CuGa4AlTe8 (P-42m)

The starting structure is a calculated one, made by putting other elements into a structure from the Materials Project or the Crystallography Open Database and relaxing it with the learned potential PET-OMat.

We optimised the atoms and lattice with plane-wave HSE06 in VASP, keeping the symmetry. For comparison we relaxed it with r2SCAN (VASP) and the machine-learned potential PET-OMat-S.

Computing times, on virtual CPUs of a shared Intel Xeon server
Method | k-points | One run
HSE06 (VASP) | 2×2×1 | not given
r2SCAN (VASP) | 5×5×3 | not given
TASK (GPAW) | 5×5×3 | 4.3 min on 2 CPUs
Hartree-Fock (VASP) | 3×3×1 | not given
PET-OMat-S | n/a | under 1 s on 1 CPU
One run is the wall time to compute the 14-atom cell from scratch, at fixed geometry with those k-points, plus any analysis of its bands, orbitals and charges, which differs between methods. Semilocal runs correct the energies, forces and stresses of HSE06 (VASP) for a coarse k-mesh, and a single run's time leaves them out.

Spin-orbit coupling is left out of the properties listed below, though the crystal holds Te. Optical values are for the mean permittivity over polarisations, from direct transitions, broadened by 0.1 eV or more, and lack excitons, local fields and phonons. They have a k-mesh of their own (8×8×4), which can leave them a few per cent off. For HSE06 they come from its own bands, often on a coarser mesh. The onset of absorption is not the band gap. In tests on known crystals, it was typically 23% too low in PBEsol and 8% too low in r2SCAN, but 9% too high with the hybrid HSE06. The HSE06 k-mesh is coarse, which can put its gap about 0.1 eV off.

The crystal is tetragonal (P-42m). Its primitive cell in fractional coordinates:
a, b, c = 5.944, 5.944, 12.059 Å; α, β, γ = 90°, 90°, 90°
Al 0.5 0.5 0.5
Cu 0 0 0
Ga 0 0.5 0.245
Ga 0.5 0 0.755
Ga 0 0.5 0.755
Ga 0.5 0 0.245
Te 0.234 0.234 0.3841
Te 0.234 0.766 0.6159
Te 0.766 0.766 0.3841
Te 0.766 0.234 0.6159
Te 0.2598 0.2598 0.883
Te 0.2598 0.7402 0.117
Te 0.7402 0.7402 0.883
Te 0.7402 0.2598 0.117

At 0 K, PET-OMat-S finds no imaginary vibration in a supercell of 56 atoms.

Method | Band gap (eV) | Formation energy (eV/atom) | Volume per atom (Å³) | Onset of strong absorption (10 per μm), in eV
HSE06 | 1.07 | −0.443 | 30.43 | 2.43
r2SCAN | 0.56 | −0.408 | 30.46 | 1.80
PET-OMat-S | n/a | −0.332 | 31.27 | n/a

In HSE06 the conduction edge is mainly Ga s and Te p. Hartree-Fock typically makes a semiconductor's gap 5.9 eV too wide. Hartree-Fock in the program VASP disagrees on the band gap, giving 6.26 eV. PBEsol in the program VASP disagrees on the band gap, giving 0.15 eV. mBJ in the program VASP has no result, as it failed a test of convergence.